Crystal record: SrCuAgGeSSe3 (P1)

This crystal was derived from SrAg2GeSSe3 (P1) by replacing 50% of the Ag by Cu in an ordered pattern.

Structure relaxed by HSE06 in our DFT code. Relaxed separately: r2SCAN (our DFT code) and the machine-learned potential PET-MAD-S 1.6.

Computing times, on virtual CPUs of a shared AMD EPYC server
Method | k-points | One run
HSE06 (our DFT code) | 3×3×3 | 1.7 min on 1 CPU
r2SCAN (our DFT code) | 6×5×5 | 3.3 min on 1 CPU
SCAN (VASP) | 6×5×5 | not given
OFR2 (VASP) | 6×5×5 | not given
r2SCAN0 (VASP) | 3×3×3 | not given
PET-MAD-S 1.6 | n/a | under 1 s on 1 CPU
One run is the wall time to compute the 8-atom cell from scratch, at fixed geometry with those k-points, plus any analysis of its bands, orbitals and charges, which differs between methods. Semilocal runs correct the energies, forces and stresses of HSE06 (our DFT code) for a coarse k-mesh, and a single run's time leaves them out.

The formation energy's elemental references include the S8 molecule. The HSE06 k-mesh is coarse, which can put its gap about 0.05 eV off.

Property | HSE06 | r2SCAN | PET-MAD-S 1.6
Band gap (eV) | 1.32 | 0.86 | n/a
Formation energy (eV/atom) | −0.821 | −0.820 | −0.827
Volume per atom (Å³) | 24.09 | 23.85 | 23.89
Bulk modulus (GPa) | n/a | n/a | 38

In HSE06 the gap is indirect. r2SCAN0 typically makes a semiconductor's gap 0.7 eV too wide. The hybrid r2SCAN0 in the program VASP disagrees on the band gap, giving 2.35 eV. Rev-vdW-DF2 in the program VASP disagrees on the band gap, giving 0.35 eV.

At 0 K, HSE06 finds no imaginary vibration at the zone centre, though PBEsol in our DFT code finds a vibration that is very soft or unstable.

The crystal is triclinic (P1). Its primitive cell in JSON:
{"lattice_angstrom": [[6.2945, -0.1384, -0.1372], [-2.6146, 5.8043, 0.1365], [-2.3585, -2.4858, 5.3445]], "species": ["S", "Ge", "Se", "Se", "Se", "Sr", "Cu", "Ag"], "fractional": [[0.8924, 0.7495, 0.2024], [0.5158, 0.7013, 0.1901], [0.1137, 0.3205, 0.8467], [0.4843, 0.0483, 0.1457], [0.5293, 0.6809, 0.5619], [0.4911, 0.192, 0.6773], [0.0032, 0.9875, 0.9914], [0.9999, 0.4113, 0.3702]]}